Crystal record: Pd8Cd3Ga (P1)

Pd8Cd3Ga was built from Pd2In (C2/m) by replacing In by Cd, then replacing 25% of the Cd by Ga in an ordered pattern.

Our DFT code relaxed the cell in r2SCAN, with our DFT code's soft PAW datasets, plane waves to 500 eV, Gaussian smearing of 0.1 eV. A copy was also relaxed with the hybrid HSE06 (our DFT code), PBEsol (our DFT code) and the machine-learned potential PET-OMat-S.

Computing times, on virtual CPUs of a shared AMD EPYC server
Method | k-points | One run
r2SCAN (our DFT code) | 7×6×5 | 3 min on 2 CPUs
r2SCAN (VASP) | 7×6×5 | not given
PBEsol (our DFT code) | 7×6×5 | 3.3 min on 1 CPU
r2SCAN+D3(BJ) (our DFT code) | 7×6×5 | 95 s on 2 CPUs
HSE06 (our DFT code) | 7×6×5 | 2.1 min on 12 CPUs
PET-OMat-S | n/a | under 1 s on 1 CPU
One run is the wall time to compute the 12-atom cell from scratch, at fixed geometry with those k-points, plus any analysis of its bands, orbitals and charges, which differs between methods.

HSE06 tends to make a metal's bands too wide and its moments too large, so a GGA is often nearer to measurement. The density of states is a broadened average over interpolated bands, and can be 20% or more from the value at the Fermi level itself.

Property | Method and value
Formation energy (eV/atom) | r2SCAN gives −0.425, HSE06 gives −0.555, PBEsol gives −0.395, PET-OMat-S gives −0.385
Volume per atom (Å³) | r2SCAN gives 15.88, HSE06 gives 16.01, PBEsol gives 15.48, PET-OMat-S gives 16.42
Bulk modulus (GPa) | PET-OMat-S gives 124
Density of states within 0.4 eV of E_F (states/eV per atom) | r2SCAN gives 0.34, HSE06 gives 0.24, PBEsol gives 0.41

It has no band gap in r2SCAN. It has none in HSE06 either.

At 0 K, PET-OMat-S finds no imaginary vibration in a supercell of 48 atoms.

The crystal is triclinic (P1). Its primitive cell in POSCAR format:
Pd8Cd3Ga
1.0
-4.1938 -2.0765 -0.1149
-3.0887 2.0837 -5.5538
1.1078 -4.1516 -5.4317
Pd Ga Cd
8 1 3
Direct
0.9927 0.9979 0.0034
0.5084 0.5005 0.4956
0.2689 0.7449 0.7517
0.7557 0.2602 0.2341
0.5951 0.7432 0.0668
0.091 0.2513 0.587
0.3859 0.269 0.9163
0.9102 0.7415 0.4473
0.8169 0.4716 0.8274
0.3375 0.9873 0.3248
0.1635 0.5147 0.1781
0.6741 0.018 0.6676